Computed properties of NaTbTe2 (R-3m)

NaTbTe2 was built from NaTbS2 (R-3m) by replacing S by Te.

How was it computed?
The geometry is from PBEsol (VASP, 520 eV cutoff) under symmetry constraints. Values from the hybrid HSE06 (VASP) follow a separate relaxation.

Computing times, on virtual CPUs of a shared Intel Xeon server
Method | k-points | One run
PBEsol (VASP) | 7×7×7 | 5 min on 6 CPUs
r2SCAN (VASP) | 7×7×7 | 8.8 min on 16 CPUs
rMS-RPBEl (VASP) | 7×7×7 | 2.9 min on 16 CPUs
PBE0-1/3 (VASP) | 4×4×4 | 10 min on 16 CPUs
HSE06 (VASP) | 4×4×4 | 10 min on 16 CPUs
One run is the wall time to compute the 4-atom cell from scratch, at fixed geometry with those k-points, plus any analysis of its bands, orbitals and charges, which differs between methods. Semilocal runs correct the energies, forces and stresses of PBE0-1/3 (VASP) and HSE06 (VASP) for a coarse k-mesh, and a single run's time leaves them out.

Spin-orbit coupling is left out of the properties listed below, though the crystal holds Te. PBEsol: Without U the 4f levels lie too near the Fermi level. HSE06: An open 4f shell can settle in one of several states. The HSE06 k-mesh is coarse, which can put its gap about 0.05 eV off. The spins were started parallel, and another order may lie lower.

Where are the atoms?
data_NaTbTe2
_symmetry_space_group_name_H-M 'R-3m'
_symmetry_Int_Tables_number 166
_cell_length_a 4.39
_cell_length_b 4.39
_cell_length_c 22.255
_cell_angle_alpha 90
_cell_angle_beta 90
_cell_angle_gamma 120
loop_
_atom_site_label
_atom_site_fract_x
_atom_site_fract_y
_atom_site_fract_z
Na1 0 0 0
Te1 0 0 0.2446
Tb1 0 0 0.5

What does the calculation predict?
Property | PBEsol | HSE06
Band gap (eV) | 0.19 | 1.73
Formation energy (eV/atom) | −1.294 | n/a
Spin moment per atom (μB) | 1.50 | 1.50
Volume per atom (Å³) | 30.96 | 32.05

The PBEsol gap is so narrow that the bands may be crossed or inverted. PBE0-1/3 typically makes a semiconductor's gap 1.1 eV too wide. The hybrid PBE0-1/3 in the program VASP disagrees on the band gap, giving 2.83 eV.

What has been measured?
The measured lattice constant a is 4.41051 Å at 295 K (Eto et al., 2023), while PBEsol gives 4.390 Å. The measured lattice constant c is 22.4556 Å at 295 K (Eto et al., 2023), while PBEsol gives 22.255 Å. The measured volume per atom is 31.52 Å³ at 300 K (Eto et al., 2023), while PBEsol gives 30.96 Å³.

What is known of its stability?
At 0 K, the machine-learned potential MACE-MPA-0 finds no imaginary vibration in a supercell of 16 atoms.